Relaxed structures: CsSnH

Shear strain was applied to CsSnH between [010] and [100]. The strain is the decrease of the right angle between them, in hundredths of a radian. Indices refer to the conventional cell of the ordered crystal (Ama2). Only the atoms relaxed in the strained cells.

CsSnH (Ama2), relaxed in HSE06 (our DFT code):
{"group": "Ama2", "cell": {"a": 4.823, "b": 14.308, "c": 6.029}, "sites": [["Cs", "4b", 0.25, 0.1423, 0.9886], ["H", "4b", 0.25, 0.4246, 0.7054], ["Sn", "4b", 0.25, 0.4362, 0.0024]]}

CsSnH (Ama2), relaxed in optB86b-vdW (VASP):
{"group": "Ama2", "cell": {"a": 4.835, "b": 14.082, "c": 5.808}, "sites": [["Cs", "4b", 0.25, 0.1442, 0.9953], ["H", "4b", 0.25, 0.4333, 0.694], ["Sn", "4b", 0.25, 0.434, 0.0071]]}

CsSnH (Ama2), relaxed in r2SCAN+SOC (our DFT code):
{"group": "Ama2", "cell": {"a": 4.841, "b": 14.32, "c": 5.958}, "sites": [["Cs", "4b", 0.25, 0.142, 0.9922], ["H", "4b", 0.25, 0.4311, 0.7015], ["Sn", "4b", 0.25, 0.4358, 0.0027]]}

CsSnH (Ama2), relaxed in LDA (SIESTA):
{"group": "Ama2", "cell": {"a": 4.746, "b": 13.805, "c": 5.609}, "sites": [["Cs", "4b", 0.25, 0.1457, 0.9983], ["H", "4b", 0.25, 0.4329, 0.6873], ["Sn", "4b", 0.25, 0.4341, 0.0108]]}

CsSnH (Ama2), +0.75% shear strain between [010] and [100], relaxed in HSE06 (our DFT code):
{"group": "C2", "cell": {"a": 14.3, "b": 6.032, "c": 4.823, "beta": 90.43}, "sites": [["Cs", "4c", 0.1423, 0.0116, 0.7526], ["H", "4c", 0.0758, 0.7944, 0.2514], ["Sn", "4c", 0.0638, 0.4977, 0.2514]]}

CsSnH (Ama2), +0.75% shear strain between [010] and [100], relaxed in PBEsol (our DFT code):
{"group": "C2", "cell": {"a": 14.087, "b": 5.777, "c": 4.794, "beta": 90.43}, "sites": [["Cs", "4c", 0.1428, 0.0042, 0.7526], ["H", "4c", 0.0672, 0.806, 0.2512], ["Sn", "4c", 0.0649, 0.4934, 0.2514]]}

CsSnH (Ama2), +0.75% shear strain between [010] and [100], relaxed in r2SCAN (our DFT code):
{"group": "C2", "cell": {"a": 14.337, "b": 5.955, "c": 4.842, "beta": 90.43}, "sites": [["Cs", "4c", 0.1421, 0.0075, 0.7528], ["H", "4c", 0.0686, 0.7988, 0.2514], ["Sn", "4c", 0.0642, 0.4973, 0.2514]]}

CsSnH (Ama2), +0.75% shear strain between [010] and [100], relaxed in r2SCAN+SOC (our DFT code):
{"group": "C2", "cell": {"a": 14.323, "b": 5.957, "c": 4.841, "beta": 90.43}, "sites": [["Cs", "4c", 0.1419, 0.0078, 0.7528], ["H", "4c", 0.0688, 0.7986, 0.2514], ["Sn", "4c", 0.0641, 0.4973, 0.2514]]}

CsSnH (Ama2), +0.75% shear strain between [010] and [100], relaxed in LDA (SIESTA):
{"group": "C2", "cell": {"a": 13.794, "b": 5.619, "c": 4.745, "beta": 90.43}, "sites": [["Cs", "4c", 0.1455, 0.0021, 0.7527], ["H", "4c", 0.0673, 0.8122, 0.2513], ["Sn", "4c", 0.066, 0.4893, 0.2514]]}

CsSnH (Ama2), +1.5% shear strain between [010] and [100], relaxed in HSE06 (our DFT code):
{"group": "C2", "cell": {"a": 14.301, "b": 6.032, "c": 4.823, "beta": 90.86}, "sites": [["Cs", "4c", 0.1423, 0.0115, 0.7552], ["H", "4c", 0.0758, 0.7944, 0.2528], ["Sn", "4c", 0.0638, 0.4977, 0.2527]]}

CsSnH (Ama2), +1.5% shear strain between [010] and [100], relaxed in PBEsol (our DFT code):
{"group": "C2", "cell": {"a": 14.087, "b": 5.777, "c": 4.794, "beta": 90.86}, "sites": [["Cs", "4c", 0.1428, 0.0042, 0.7552], ["H", "4c", 0.0672, 0.806, 0.2525], ["Sn", "4c", 0.065, 0.4934, 0.2528]]}

CsSnH (Ama2), +1.5% shear strain between [010] and [100], relaxed in r2SCAN (our DFT code):
{"group": "C2", "cell": {"a": 14.338, "b": 5.955, "c": 4.842, "beta": 90.86}, "sites": [["Cs", "4c", 0.1421, 0.0075, 0.7555], ["H", "4c", 0.0686, 0.7988, 0.2527], ["Sn", "4c", 0.0642, 0.4973, 0.2528]]}

CsSnH (Ama2), +1.5% shear strain between [010] and [100], relaxed in r2SCAN+SOC (our DFT code):
{"group": "C2", "cell": {"a": 14.324, "b": 5.957, "c": 4.841, "beta": 90.86}, "sites": [["Cs", "4c", 0.142, 0.0077, 0.7556], ["H", "4c", 0.0688, 0.7986, 0.2528], ["Sn", "4c", 0.0642, 0.4973, 0.2528]]}

CsSnH (Ama2), +1.5% shear strain between [010] and [100], relaxed in LDA (SIESTA):
{"group": "C2", "cell": {"a": 13.794, "b": 5.619, "c": 4.745, "beta": 90.86}, "sites": [["Cs", "4c", 0.1455, 0.002, 0.7554], ["H", "4c", 0.0673, 0.8123, 0.2525], ["Sn", "4c", 0.066, 0.4893, 0.2528]]}

CsSnH (Ama2), +2.25% shear strain between [010] and [100], relaxed in HSE06 (our DFT code):
{"group": "C2", "cell": {"a": 14.301, "b": 6.032, "c": 4.823, "beta": 91.29}, "sites": [["Cs", "4c", 0.1424, 0.0115, 0.7577], ["H", "4c", 0.0758, 0.7944, 0.2542], ["Sn", "4c", 0.0638, 0.4977, 0.2541]]}

CsSnH (Ama2), +2.25% shear strain between [010] and [100], relaxed in PBEsol (our DFT code):
{"group": "C2", "cell": {"a": 14.088, "b": 5.777, "c": 4.794, "beta": 91.29}, "sites": [["Cs", "4c", 0.1428, 0.0042, 0.7579], ["H", "4c", 0.0672, 0.806, 0.2538], ["Sn", "4c", 0.065, 0.4934, 0.2542]]}

CsSnH (Ama2), +2.25% shear strain between [010] and [100], relaxed in r2SCAN (our DFT code):
{"group": "C2", "cell": {"a": 14.338, "b": 5.955, "c": 4.842, "beta": 91.29}, "sites": [["Cs", "4c", 0.1421, 0.0075, 0.7583], ["H", "4c", 0.0686, 0.7988, 0.2541], ["Sn", "4c", 0.0642, 0.4973, 0.2542]]}

CsSnH (Ama2), +2.25% shear strain between [010] and [100], relaxed in optB86b-vdW (VASP):
{"group": "C2", "cell": {"a": 14.082, "b": 5.809, "c": 4.835, "beta": 91.29}, "sites": [["Cs", "4c", 0.1442, 0.0047, 0.7585], ["H", "4c", 0.0668, 0.8059, 0.254], ["Sn", "4c", 0.0661, 0.4929, 0.2543]]}

CsSnH (Ama2), +2.25% shear strain between [010] and [100], relaxed in r2SCAN+SOC (our DFT code):
{"group": "C2", "cell": {"a": 14.324, "b": 5.957, "c": 4.841, "beta": 91.29}, "sites": [["Cs", "4c", 0.142, 0.0077, 0.7583], ["H", "4c", 0.0688, 0.7986, 0.2541], ["Sn", "4c", 0.0642, 0.4973, 0.2542]]}

CsSnH (Ama2), +2.25% shear strain between [010] and [100], relaxed in LDA (SIESTA):
{"group": "C2", "cell": {"a": 13.794, "b": 5.619, "c": 4.745, "beta": 91.29}, "sites": [["Cs", "4c", 0.1455, 0.002, 0.7581], ["H", "4c", 0.0673, 0.8123, 0.2537], ["Sn", "4c", 0.066, 0.4893, 0.2542]]}
